Relaxed structures: Mg2IrCuO6

In Mg2IrCuO6, every Ir atom was replaced by Co or Rh. Each began in the structure of Mg2IrCuO6, and the atoms and the lattice relaxed within its symmetry.

Mg2IrCuO6 (R3), relaxed in PBEsol (Quantum ESPRESSO):
{"group": "R3", "cell": {"a": 5.096, "c": 13.556}, "sites": [["Cu", "3a", 0, 0, 0.0013], ["Ir", "3a", 0, 0, 0.5112], ["Mg", "3a", 0, 0, 0.2104], ["Mg", "3a", 0, 0, 0.7156], ["O", "9b", 0.0094, 0.7075, 0.6042], ["O", "9b", 0.0117, 0.3708, 0.7743]]}

Mg2CoCuO6 (R3), spin-polarized, relaxed in PBEsol (Quantum ESPRESSO) (doubtful):
{"group": "R3", "cell": {"a": 4.985, "c": 13.065}, "sites": [["Co", "3a", 0, 0, 0.4935], ["Cu", "3a", 0, 0, 0.9948], ["Mg", "3a", 0, 0, 0.283], ["Mg", "3a", 0, 0, 0.7839], ["O", "9b", 0.0485, 0.3406, 0.5598], ["O", "9b", 0.0566, 0.6938, 0.0638]]}

Mg2RhCuO6 (R3), relaxed in PBEsol (Quantum ESPRESSO):
{"group": "R3", "cell": {"a": 5.07, "c": 13.399}, "sites": [["Cu", "3a", 0, 0, 0.9953], ["Mg", "3a", 0, 0, 0.2859], ["Mg", "3a", 0, 0, 0.7865], ["O", "9b", 0.0432, 0.684, 0.0615], ["O", "9b", 0.0448, 0.3545, 0.5606], ["Rh", "3a", 0, 0, 0.4923]]}

Mg2CoCuO6 (R3), held on the lattice of Mg2IrCuO6, spin-polarized, relaxed in r2SCAN (VASP):
{"group": "R3", "cell": {"a": 5.088, "c": 13.594}, "sites": [["Co", "3a", 0, 0, 0.5103], ["Cu", "3a", 0, 0, 0.0025], ["Mg", "3a", 0, 0, 0.2112], ["Mg", "3a", 0, 0, 0.7147], ["O", "9b", 0.02, 0.7193, 0.6028], ["O", "9b", 0.042, 0.3379, 0.109]]}

Mg2CoCuO6 (R3), held on the lattice of Mg2IrCuO6, spin-polarized, relaxed in PBEsol (Quantum ESPRESSO) (doubtful):
{"group": "R3", "cell": {"a": 5.096, "c": 13.556}, "sites": [["Co", "3a", 0, 0, 0.4927], ["Cu", "3a", 0, 0, 0.9958], ["Mg", "3a", 0, 0, 0.2851], ["Mg", "3a", 0, 0, 0.7861], ["O", "9b", 0.0474, 0.3357, 0.5582], ["O", "9b", 0.0581, 0.6934, 0.0639]]}
